Crystal record: Ca2Pd2Cu (Fdd2)

The starting structure is a calculated one, made by putting other elements into a structure from the Materials Project or the Crystallography Open Database and relaxing it with the learned potential PET-OMat.

How was it computed?
We optimised the atoms and lattice with plane-wave r2SCAN in our DFT code, keeping the symmetry. We then ran the hybrid HSE06 (our DFT code) on the result. For comparison we relaxed it with PBEsol (our DFT code) and the machine-learned potential SevenNet-0.

Computing times, on virtual CPUs of a shared AMD EPYC server
Method | k-points | One run
r2SCAN (our DFT code) | 7×7×7 | 3 min on 1 CPU
r2SCAN (VASP) | 7×7×7 | not given
PBEsol (our DFT code) | 7×7×7 | 1.9 min on 1 CPU
HSE06 (our DFT code) | 7×7×7 | 71 s on 12 CPUs
SevenNet-0 | n/a | under 1 s on 1 CPU
One run is the wall time to compute the 10-atom cell from scratch, at fixed geometry with those k-points, plus any analysis of its bands, orbitals and charges, which differs between methods.

HSE06 tends to make a metal's bands too wide and its moments too large, so a GGA is often nearer to measurement. The density of states is a broadened average over interpolated bands, and can be 20% or more from the value at the Fermi level itself.

Where are the atoms?
The crystal is orthorhombic (Fdd2). Its primitive cell in fractional coordinates:
a, b, c = 5.538, 5.585, 8.174 Å; α, β, γ = 80.33°, 109.8°, 119.72°
Ca 0.879 0.1591 0.5967
Ca 0.1232 0.8409 0.4033
Ca 0.4699 0.3409 0.0967
Ca 0.0324 0.6591 0.9033
Cu 0.7581 0 0
Cu 0.5081 0.5 0.5
Pd 0.4536 0.1567 0.7469
Pd 0.55 0.8433 0.2531
Pd 0.0469 0.3433 0.2469
Pd 0.4567 0.6567 0.7531

What does the calculation predict?
Property | r2SCAN | HSE06 | PBEsol | SevenNet-0
Formation energy (eV/atom) | −0.560 | n/a | −0.519 | −0.573
Volume per atom (Å³) | 20.66 | n/a | 20.11 | 21.31
Bulk modulus (GPa) | n/a | n/a | 66 | 55
Density of states at E_F (states/eV per atom) | 0.37 | 0.30 | 0.38 | n/a
Shear modulus (GPa) | n/a | n/a | 26 | 17
Debye temperature from elasticity (K) | n/a | n/a | 257 | 212

It has no band gap in r2SCAN. It has none in HSE06 either.

What is known of its stability?
At 0 K, PBEsol finds no imaginary vibration at the zone centre.